Computed properties of InAs3Al2P6 (R3)

InAs3Al2P6 was modelled from InGa3Al2P6 (R3; itself made from GaP by substitution) by replacing Ga by As.

The geometry is from PBEsol (VASP, 520 eV cutoff) under symmetry constraints. Values from the machine-learned potential MACE-MPA-0 follow a separate relaxation.

Computing times, on virtual CPUs of a shared server
Method | k-points | One run
PBEsol (VASP) | 6×6×6 | 3.2 min on 2 CPUs
r2SCAN+rVV10 (VASP) | 6×6×6 | 4.8 min on 4 CPUs
HSE06 (VASP) | 3×3×3 | 5.5 min on 6 CPUs
MACE-MPA-0 | n/a | under 1 s on 1 CPU
One run is the wall time to compute the 12-atom cell from scratch, at fixed geometry with those k-points, plus any analysis of its bands, orbitals and charges, which differs between methods.

The cell's proportions changed by 30% as it relaxed. A machine-learned potential finds that this structure, once disturbed, distorts and gains at least 21 meV per atom. The density of states is a broadened average over interpolated bands, and can be 20% or more from the value at the Fermi level itself. The orbitals' densities at the program's own Fermi level add up to more than the PBEsol density of states. Two such values in three are over 10% too low, and some by half. The formation energy's elemental references include orthorhombic P.

Method | Formation energy (eV/atom) | Volume per atom (Å³) | Density of states within 0.4 eV of E_F (states/eV per atom)
PBEsol | −0.051 | 21.47 | 0.15
MACE-MPA-0 | −0.011 | 22.97 | n/a

It has no band gap in PBEsol, and the states at the Fermi level are mainly P p and As p. The tight-binding model GFN1-xTB has no result, as it failed a test of convergence.

At 0 K, MACE-MPA-0 finds it unstable, with imaginary vibration at the zone centre (down to 125i cm⁻¹).

The crystal is trigonal (R3). Its primitive cell in extended XYZ format, in Å:
12
Lattice="-2.1382 3.7034 -5.4227 4.2763 0 -5.4227 -2.1382 -3.7034 -5.4227" pbc="T T T"
Al 0 0 -0.272
Al 0 0 -11.002
P -2.263 -1.28 -5.983
P 0 0 -14.067
P 2.24 -1.32 -5.983
P 0 0 -8.563
P 0.023 2.6 -5.983
P 0 0 -3.006
As -2.162 -1.224 -8.326
As 2.141 -1.26 -8.326
As 0.021 2.484 -8.326
In 0 0 -5.603